Relaxed structures: ZrNbIr10

In ZrNbIr10, every Zr atom was replaced by V or Ta. Each began in the structure of ZrNbIr10, and the atoms and the lattice relaxed within its symmetry.

ZrNbIr10 (C2/m), relaxed in SCAN+rVV10 (VASP):
{"group": "C2/m", "cell": {"a": 7.704, "b": 7.681, "c": 6.117, "beta": 108.35}, "sites": [["Ir", "4e", 0.25, 0.25, 0], ["Ir", "4i", 0.1641, 0.5, 0.6719], ["Ir", "4i", 0.1708, 0, 0.6683], ["Ir", "8j", 0.0856, 0.253, 0.3426], ["Nb", "2b", 0, 0.5, 0], ["Zr", "2a", 0, 0, 0]]}

ZrNbIr10 (C2/m), relaxed in HISS (our DFT code):
{"group": "C2/m", "cell": {"a": 7.744, "b": 7.759, "c": 6.123, "beta": 108.45}, "sites": [["Ir", "4e", 0.25, 0.25, 0], ["Ir", "4i", 0.1646, 0.5, 0.6754], ["Ir", "4i", 0.1716, 0, 0.6708], ["Ir", "8j", 0.0854, 0.253, 0.3419], ["Nb", "2b", 0, 0.5, 0], ["Zr", "2a", 0, 0, 0]]}

NbVIr10 (C2/m), relaxed in PBEsol (our DFT code):
{"group": "C2/m", "cell": {"a": 7.68, "b": 7.692, "c": 6.055, "beta": 108.48}, "sites": [["Ir", "4e", 0.25, 0.25, 0], ["Ir", "4i", 0.1657, 0, 0.6779], ["Ir", "4i", 0.1714, 0.5, 0.6729], ["Ir", "8j", 0.0832, 0.2473, 0.3326], ["Nb", "2b", 0, 0.5, 0], ["V", "2a", 0, 0, 0]]}

NbVIr10 (C2/m), relaxed in SCAN+rVV10 (VASP):
{"group": "C2/m", "cell": {"a": 7.605, "b": 7.608, "c": 6.006, "beta": 108.45}, "sites": [["Ir", "4e", 0.25, 0.25, 0], ["Ir", "4i", 0.1653, 0, 0.678], ["Ir", "4i", 0.172, 0.5, 0.6729], ["Ir", "8j", 0.0834, 0.2469, 0.3336], ["Nb", "2b", 0, 0.5, 0], ["V", "2a", 0, 0, 0]]}

NbVIr10 (C2/m), relaxed in HISS (our DFT code):
{"group": "C2/m", "cell": {"a": 7.649, "b": 7.686, "c": 6.01, "beta": 108.56}, "sites": [["Ir", "4e", 0.25, 0.25, 0], ["Ir", "4i", 0.165, 0, 0.681], ["Ir", "4i", 0.1731, 0.5, 0.6751], ["Ir", "8j", 0.0834, 0.2475, 0.3333], ["Nb", "2b", 0, 0.5, 0], ["V", "2a", 0, 0, 0]]}

TaNbIr10 (C2/m), relaxed in PBEsol (our DFT code):
{"group": "C2/m", "cell": {"a": 7.739, "b": 7.743, "c": 6.111, "beta": 108.46}, "sites": [["Ir", "4e", 0.25, 0.25, 0], ["Ir", "4i", 0.1683, 0, 0.6741], ["Ir", "4i", 0.1684, 0.5, 0.6742], ["Ir", "8j", 0.0841, 0.25, 0.3364], ["Nb", "2b", 0, 0.5, 0], ["Ta", "2a", 0, 0, 0]]}

TaNbIr10 (C2/m), relaxed in SCAN+rVV10 (VASP):
{"group": "C2/m", "cell": {"a": 7.667, "b": 7.657, "c": 6.066, "beta": 108.42}, "sites": [["Ir", "4e", 0.25, 0.25, 0], ["Ir", "4i", 0.1683, 0, 0.6744], ["Ir", "4i", 0.1686, 0.5, 0.6742], ["Ir", "8j", 0.0844, 0.2499, 0.3377], ["Nb", "2b", 0, 0.5, 0], ["Ta", "2a", 0, 0, 0]]}

TaNbIr10 (C2/m), relaxed in HSE06 (our DFT code):
{"group": "C2/m", "cell": {"a": 7.737, "b": 7.759, "c": 6.1, "beta": 108.5}, "sites": [["Ir", "4e", 0.25, 0.25, 0], ["Ir", "4i", 0.1688, 0.5, 0.6764], ["Ir", "4i", 0.1689, 0, 0.6763], ["Ir", "8j", 0.0843, 0.2501, 0.3372], ["Nb", "2b", 0, 0.5, 0], ["Ta", "2a", 0, 0, 0]]}

TaNbIr10 (C2/m), relaxed in HISS (our DFT code):
{"group": "C2/m", "cell": {"a": 7.71, "b": 7.74, "c": 6.076, "beta": 108.51}, "sites": [["Ir", "4e", 0.25, 0.25, 0], ["Ir", "4i", 0.1689, 0.5, 0.6767], ["Ir", "4i", 0.169, 0, 0.6767], ["Ir", "8j", 0.0843, 0.2501, 0.3374], ["Nb", "2b", 0, 0.5, 0], ["Ta", "2a", 0, 0, 0]]}

NbVIr10 (C2/m), held on the lattice of ZrNbIr10, relaxed in r2SCAN (our DFT code):
{"group": "C2/m", "cell": {"a": 7.804, "b": 7.798, "c": 6.185, "beta": 108.4}, "sites": [["Ir", "4e", 0.25, 0.25, 0], ["Ir", "4i", 0.1657, 0, 0.6804], ["Ir", "4i", 0.1722, 0.5, 0.6747], ["Ir", "8j", 0.0834, 0.2473, 0.3334], ["Nb", "2b", 0, 0.5, 0], ["V", "2a", 0, 0, 0]]}

NbVIr10 (C2/m), held on the lattice of ZrNbIr10, relaxed in PBEsol (our DFT code):
{"group": "C2/m", "cell": {"a": 7.767, "b": 7.756, "c": 6.158, "beta": 108.39}, "sites": [["Ir", "4e", 0.25, 0.25, 0], ["Ir", "4i", 0.1659, 0, 0.6789], ["Ir", "4i", 0.1717, 0.5, 0.6739], ["Ir", "8j", 0.0833, 0.2474, 0.3331], ["Nb", "2b", 0, 0.5, 0], ["V", "2a", 0, 0, 0]]}

NbVIr10 (C2/m), held on the lattice of ZrNbIr10, relaxed in SCAN+rVV10 (VASP):
{"group": "C2/m", "cell": {"a": 7.704, "b": 7.681, "c": 6.116, "beta": 108.35}, "sites": [["Ir", "4e", 0.25, 0.25, 0], ["Ir", "4i", 0.1653, 0, 0.6797], ["Ir", "4i", 0.1726, 0.5, 0.6746], ["Ir", "8j", 0.0836, 0.2469, 0.3342], ["Nb", "2b", 0, 0.5, 0], ["V", "2a", 0, 0, 0]]}

NbVIr10 (C2/m), held on the lattice of ZrNbIr10, relaxed in HISS (our DFT code):
{"group": "C2/m", "cell": {"a": 7.744, "b": 7.759, "c": 6.123, "beta": 108.45}, "sites": [["Ir", "4e", 0.25, 0.25, 0], ["Ir", "4i", 0.1651, 0, 0.6827], ["Ir", "4i", 0.1739, 0.5, 0.6768], ["Ir", "8j", 0.0836, 0.2476, 0.334], ["Nb", "2b", 0, 0.5, 0], ["V", "2a", 0, 0, 0]]}
